Crystal record: CsSrBiBr6 (P-31c)

CsSrBiBr6 was built from CsCaBiBr6 (P312) by rearranging the Ca and Bi atoms into a pattern of space group P-31c, then replacing Ca by Sr.

Method
The geometry is from HSE06 (VASP, 450 eV cutoff) under symmetry constraints. Single-point runs followed with TM (VASP). Values from r2SCAN (VASP) and the machine-learned potential PET-MAD-S 1.6 follow a separate relaxation.

Computing times, on virtual CPUs of a shared Intel Xeon server
Method | k-points | One run
HSE06 (VASP) | 2×2×1 | 4.6 min on 4 CPUs
r2SCAN (VASP) | 4×4×2 | 3.7 min on 12 CPUs
LAK (VASP) | 4×4×2 | 28 min on 4 CPUs
TM (VASP) | 4×4×2 | 9.8 min on 6 CPUs
DD-RSH-CAM (VASP) | 2×2×1 | 3.4 min on 6 CPUs
PET-MAD-S 1.6 | n/a | under 1 s on 1 CPU
One run is the wall time to compute the 18-atom cell from scratch, at fixed geometry with those k-points, plus any analysis of its bands, orbitals and charges, which differs between methods. One run of DD-RSH-CAM (VASP) leaves out the run for its permittivity. Semilocal runs correct the energies, forces and stresses of HSE06 (VASP) for a coarse k-mesh, and a single run's time leaves them out.

Spin-orbit coupling is left out of the properties listed below, though the crystal holds Bi. The formation energy's elemental references include the Br2 molecule. TM is Tao and Mo's meta-GGA, which comes from an expansion of the density matrix. TM typically makes a semiconductor's gap 1.0 eV too narrow. The HSE06 k-mesh is coarse, which can put its gap about 0.05 eV off.

Structure
The crystal is trigonal, P-31c (No. 163), with a = 7.767 Å, c = 15.825 Å. Its sites are Sr 2c (1/3, 2/3, 1/4); Bi 2d (2/3, 1/3, 1/4); Br 12i (0.3824, 0.0183, 0.3558); Cs 2b (0, 0, 0). Cs has 6 Br at 3.69 Å; Sr has 6 Br at 3.06 Å; Bi has 6 Br at 2.87 Å.

Properties
Property | HSE06 | r2SCAN | PET-MAD-S 1.6 | TM
Band gap (eV) | 4.67 | 4.16 | n/a | 3.93
Formation energy (eV/atom) | −1.648 | −1.771 | −1.779 | n/a
Volume per atom (Å³) | 45.93 | 45.08 | 45.14 | n/a
Bulk modulus (GPa) | n/a | n/a | 10 | n/a
Harmonic-mean electron mass (m_e) | 2.431 | 2.482 | n/a | n/a
Harmonic-mean hole mass (m_e) | 6.54 | 7.35 | n/a | n/a

In HSE06 the gap is nearly direct; the valence edge is mainly Br p. The hybrid DD-RSH-CAM in the program VASP disagrees on the band gap, giving 6.08 eV.

Stability
At 0 K, PET-MAD-S 1.6 finds a vibration that is very soft or unstable.